Crystal record: FeGaAl (Pmmm)

The starting structure is a calculated one from the Alexandria database (agm005613300).

How was it computed?
PBEsol: plane-wave DFT (VASP), gave the structure
MACE-MPA-0: machine-learned potential, relaxed for itself
rMS-RPBEl: meta-GGA DFT (VASP), at the PBEsol geometry

Computing times, on virtual CPUs of a shared Intel Xeon server
Method | k-points | One run
PBEsol (VASP) | 15×10×10 | not given
rMS-RPBEl (VASP) | 15×10×10 | not given
r2SCAN (GPAW) | 15×10×10 | 1.7 min on 8 CPUs
RPA@r2SCAN (VASP) | n/a | not given
MACE-MPA-0 | n/a | under 1 s on 1 CPU
PBEsol+DMFT (w2dynamics) | 18×12×12 | not given
One run is the wall time to compute the 3-atom cell from scratch, at fixed geometry with those k-points, plus any analysis of its bands, orbitals and charges, which differs between methods. The RPA's time for a cell covers about twenty starts of its program, on the primitive cell and several k-meshes, which count as one run. DMFT's k-points and times are for primitive cells, which can have fewer atoms, and one run covers its bands and all the iterations of its loop.

The Fermi velocity is from interpolated bands, which at times puts it 10 to 20% too low. rMS-RPBEl is a regularised meta-GGA “made simple”, meant for molecules on metals. The density of states is a broadened average over interpolated bands, and can be 20% or more from the value at the Fermi level itself. Bulk FeGaAl was computed with parallel spins. At its relaxed geometry under PBEsol, the lower of two antiparallel starts ends within 15 meV per magnetic atom, so the true order is left open. A review of the runs doubts the formation energy from RPA@r2SCAN (VASP), as a missing or small moment may come from starting with too little spin, or none.

What does the calculation predict?
Formation energy (eV/atom): PBEsol gives −0.277, MACE-MPA-0 gives −0.253
Spin moment per atom (μB): PBEsol gives 0.00, rMS-RPBEl gives 0.21
Volume per atom (Å³): PBEsol gives 14.61, MACE-MPA-0 gives 15.21
Bulk modulus (GPa): MACE-MPA-0 gives 110
Density of states at E_F (states/eV per atom): PBEsol gives 0.73, rMS-RPBEl gives 0.52
Mean Fermi velocity (10⁵ m/s): PBEsol gives 3.7, rMS-RPBEl gives 4.8

It has no band gap in PBEsol, and the states at the Fermi level are mainly Fe d. r2SCAN in the program GPAW disagrees on the spin moment per atom, giving 0.47 μB. The hybrid HSE06 in the program VASP has no result, as it failed a test of convergence. Dynamical mean-field theory (PBEsol+DMFT in w2dynamics; U = 6.6 eV and J = 0.82 eV on Fe d) describes the paramagnet at 600 K. Such results depend on U and J. The paramagnet is a Fermi liquid. It has a mass enhancement of 1.5 and no large unscreened d moment.

What is known of its stability?
At 0 K, MACE-MPA-0 finds no imaginary vibration in a supercell of 48 atoms. The RPA's numerical error is about 5 meV per atom in a crystal with a clear gap and 15 in one without, or at times three times that, so it doesn't resolve smaller differences. Its formation energies count from magnetic elements whose own energies can be 0.1 to 0.2 eV per atom off. In RPA@r2SCAN (VASP), at the PBEsol geometry and so with some strain energy, this crystal's formation energy from the elements is −0.218 eV/atom.

Where are the atoms?
The crystal is orthorhombic, Pmmm (No. 47), with a = 2.660 Å, b = 4.039 Å, c = 4.080 Å. Its sites are Al 1d (1/2, 0, 1/2); Fe 1a (0, 0, 0); Ga 1f (1/2, 1/2, 0).